Relaxed structures: PtAgCu6

In PtAgCu6, one Ag atom in 4 was replaced by Li, Pd or Au. All runs used one cell of 32 atoms, in which the atoms and the lattice relaxed.

PtAgCu6 (P4/mmm), relaxed in HSE06:
{"group": "P4/mmm", "cell": {"a": 3.749, "c": 7.469}, "sites": [["Ag", "1b", 0, 0, 0.5], ["Cu", "1c", 0.5, 0.5, 0], ["Cu", "1d", 0.5, 0.5, 0.5], ["Cu", "4i", 0, 0.5, 0.2444], ["Pt", "1a", 0, 0, 0]]}

PtAgCu6 (P4/mmm), relaxed in HSEsol:
{"group": "P4/mmm", "cell": {"a": 3.7, "c": 7.37}, "sites": [["Ag", "1b", 0, 0, 0.5], ["Cu", "1c", 0.5, 0.5, 0], ["Cu", "1d", 0.5, 0.5, 0.5], ["Cu", "4i", 0, 0.5, 0.2453], ["Pt", "1a", 0, 0, 0]]}

Li substituting for Ag in PtAgCu6 (P4/mmm), 1 in 4, relaxed in r2SCAN:
{"group": "I4/mmm", "cell": {"a": 7.404, "c": 14.682}, "sites": [["Ag", "2a", 0, 0, 0], ["Ag", "4c", 0, 0.5, 0], ["Cu", "8f", 0.25, 0.25, 0.25], ["Cu", "8h", 0.2453, 0.2453, 0.5], ["Cu", "16n", 0, 0.2469, 0.3749], ["Cu", "16n", 0, 0.2501, 0.1268], ["Li", "2b", 0, 0, 0.5], ["Pt", "4d", 0, 0.5, 0.25], ["Pt", "4e", 0, 0, 0.2509]]}

Li substituting for Ag in PtAgCu6 (P4/mmm), 1 in 4, relaxed in PBEsol:
{"group": "I4/mmm", "cell": {"a": 7.362, "c": 14.622}, "sites": [["Ag", "2a", 0, 0, 0], ["Ag", "4c", 0, 0.5, 0], ["Cu", "8f", 0.25, 0.25, 0.25], ["Cu", "8h", 0.2456, 0.2456, 0.5], ["Cu", "16n", 0, 0.247, 0.375], ["Cu", "16n", 0, 0.2501, 0.1266], ["Li", "2b", 0, 0, 0.5], ["Pt", "4d", 0, 0.5, 0.25], ["Pt", "4e", 0, 0, 0.2509]]}

Li substituting for Ag in PtAgCu6 (P4/mmm), 1 in 4, relaxed in HSE06:
{"group": "I4/mmm", "cell": {"a": 7.479, "c": 14.873}, "sites": [["Ag", "2a", 0, 0, 0], ["Ag", "4c", 0, 0.5, 0], ["Cu", "8f", 0.25, 0.25, 0.25], ["Cu", "8h", 0.2455, 0.2455, 0.5], ["Cu", "16n", 0, 0.2474, 0.3737], ["Cu", "16n", 0, 0.25, 0.1275], ["Li", "2b", 0, 0, 0.5], ["Pt", "4d", 0, 0.5, 0.25], ["Pt", "4e", 0, 0, 0.2508]]}

Li substituting for Ag in PtAgCu6 (P4/mmm), 1 in 4, relaxed in HSEsol:
{"group": "I4/mmm", "cell": {"a": 7.382, "c": 14.676}, "sites": [["Ag", "2a", 0, 0, 0], ["Ag", "4c", 0, 0.5, 0], ["Cu", "8f", 0.25, 0.25, 0.25], ["Cu", "8h", 0.2457, 0.2457, 0.5], ["Cu", "16n", 0, 0.2474, 0.3742], ["Cu", "16n", 0, 0.2501, 0.127], ["Li", "2b", 0, 0, 0.5], ["Pt", "4d", 0, 0.5, 0.25], ["Pt", "4e", 0, 0, 0.2507]]}

Pd substituting for Ag in PtAgCu6 (P4/mmm), 1 in 4, relaxed in r2SCAN:
{"group": "I4/mmm", "cell": {"a": 7.398, "c": 14.782}, "sites": [["Ag", "2a", 0, 0, 0], ["Ag", "4c", 0, 0.5, 0], ["Cu", "8f", 0.25, 0.25, 0.25], ["Cu", "8h", 0.2478, 0.2478, 0.5], ["Cu", "16n", 0, 0.248, 0.3737], ["Cu", "16n", 0, 0.2506, 0.1267], ["Pd", "2b", 0, 0, 0.5], ["Pt", "4d", 0, 0.5, 0.25], ["Pt", "4e", 0, 0, 0.2492]]}

Pd substituting for Ag in PtAgCu6 (P4/mmm), 1 in 4, relaxed in PBEsol:
{"group": "I4/mmm", "cell": {"a": 7.361, "c": 14.704}, "sites": [["Ag", "2a", 0, 0, 0], ["Ag", "4c", 0, 0.5, 0], ["Cu", "8f", 0.25, 0.25, 0.25], ["Cu", "8h", 0.2479, 0.2479, 0.5], ["Cu", "16n", 0, 0.2482, 0.3739], ["Cu", "16n", 0, 0.2505, 0.1265], ["Pd", "2b", 0, 0, 0.5], ["Pt", "4d", 0, 0.5, 0.25], ["Pt", "4e", 0, 0, 0.2493]]}

Pd substituting for Ag in PtAgCu6 (P4/mmm), 1 in 4, relaxed in HSE06:
{"group": "I4/mmm", "cell": {"a": 7.467, "c": 14.96}, "sites": [["Ag", "2a", 0, 0, 0], ["Ag", "4c", 0, 0.5, 0], ["Cu", "8f", 0.25, 0.25, 0.25], ["Cu", "8h", 0.2473, 0.2473, 0.5], ["Cu", "16n", 0, 0.2478, 0.3731], ["Cu", "16n", 0, 0.2506, 0.1274], ["Pd", "2b", 0, 0, 0.5], ["Pt", "4d", 0, 0.5, 0.25], ["Pt", "4e", 0, 0, 0.2492]]}

Pd substituting for Ag in PtAgCu6 (P4/mmm), 1 in 4, relaxed in HSEsol:
{"group": "I4/mmm", "cell": {"a": 7.371, "c": 14.766}, "sites": [["Ag", "2a", 0, 0, 0], ["Ag", "4c", 0, 0.5, 0], ["Cu", "8f", 0.25, 0.25, 0.25], ["Cu", "8h", 0.2475, 0.2475, 0.5], ["Cu", "16n", 0, 0.248, 0.3735], ["Cu", "16n", 0, 0.2506, 0.1269], ["Pd", "2b", 0, 0, 0.5], ["Pt", "4d", 0, 0.5, 0.25], ["Pt", "4e", 0, 0, 0.2492]]}

Au substituting for Ag in PtAgCu6 (P4/mmm), 1 in 4, relaxed in r2SCAN:
{"group": "I4/mmm", "cell": {"a": 7.42, "c": 14.783}, "sites": [["Ag", "2a", 0, 0, 0], ["Ag", "4c", 0, 0.5, 0], ["Au", "2b", 0, 0, 0.5], ["Cu", "8f", 0.25, 0.25, 0.25], ["Cu", "8h", 0.2498, 0.2498, 0], ["Cu", "16n", 0, 0.2498, 0.3727], ["Cu", "16n", 0, 0.2504, 0.1269], ["Pt", "4d", 0, 0.5, 0.25], ["Pt", "4e", 0, 0, 0.2491]]}

Au substituting for Ag in PtAgCu6 (P4/mmm), 1 in 4, relaxed in PBEsol:
{"group": "I4/mmm", "cell": {"a": 7.38, "c": 14.711}, "sites": [["Ag", "2a", 0, 0, 0], ["Ag", "4c", 0, 0.5, 0], ["Au", "2b", 0, 0, 0.5], ["Cu", "8f", 0.25, 0.25, 0.25], ["Cu", "8h", 0.2498, 0.2498, 0], ["Cu", "16n", 0, 0.2499, 0.373], ["Cu", "16n", 0, 0.2503, 0.1267], ["Pt", "4d", 0, 0.5, 0.25], ["Pt", "4e", 0, 0, 0.2493]]}

Au substituting for Ag in PtAgCu6 (P4/mmm), 1 in 4, relaxed in r2SCAN+SOC:
{"group": "I4/mmm", "cell": {"a": 7.416, "c": 14.78}, "sites": [["Ag", "2a", 0, 0, 0], ["Ag", "4c", 0, 0.5, 0], ["Au", "2b", 0, 0, 0.5], ["Cu", "8f", 0.25, 0.25, 0.25], ["Cu", "8h", 0.25, 0.25, 0.5], ["Cu", "16n", 0, 0.2496, 0.3727], ["Cu", "16n", 0, 0.2504, 0.127], ["Pt", "4d", 0, 0.5, 0.25], ["Pt", "4e", 0, 0, 0.249]]}

Au substituting for Ag in PtAgCu6 (P4/mmm), 1 in 4, relaxed in HSE06:
{"group": "I4/mmm", "cell": {"a": 7.493, "c": 14.945}, "sites": [["Ag", "2a", 0, 0, 0], ["Ag", "4c", 0, 0.5, 0], ["Au", "2b", 0, 0, 0.5], ["Cu", "8f", 0.25, 0.25, 0.25], ["Cu", "8h", 0.2498, 0.2498, 0.5], ["Cu", "16n", 0, 0.2495, 0.3723], ["Cu", "16n", 0, 0.2504, 0.1277], ["Pt", "4d", 0, 0.5, 0.25], ["Pt", "4e", 0, 0, 0.2492]]}

Au substituting for Ag in PtAgCu6 (P4/mmm), 1 in 4, relaxed in HSEsol:
{"group": "I4/mmm", "cell": {"a": 7.396, "c": 14.754}, "sites": [["Ag", "2a", 0, 0, 0], ["Ag", "4c", 0, 0.5, 0], ["Au", "2b", 0, 0, 0.5], ["Cu", "8f", 0.25, 0.25, 0.25], ["Cu", "8h", 0.25, 0.25, 0.5], ["Cu", "16n", 0, 0.2497, 0.3726], ["Cu", "16n", 0, 0.2503, 0.1272], ["Pt", "4d", 0, 0.5, 0.25], ["Pt", "4e", 0, 0, 0.2493]]}
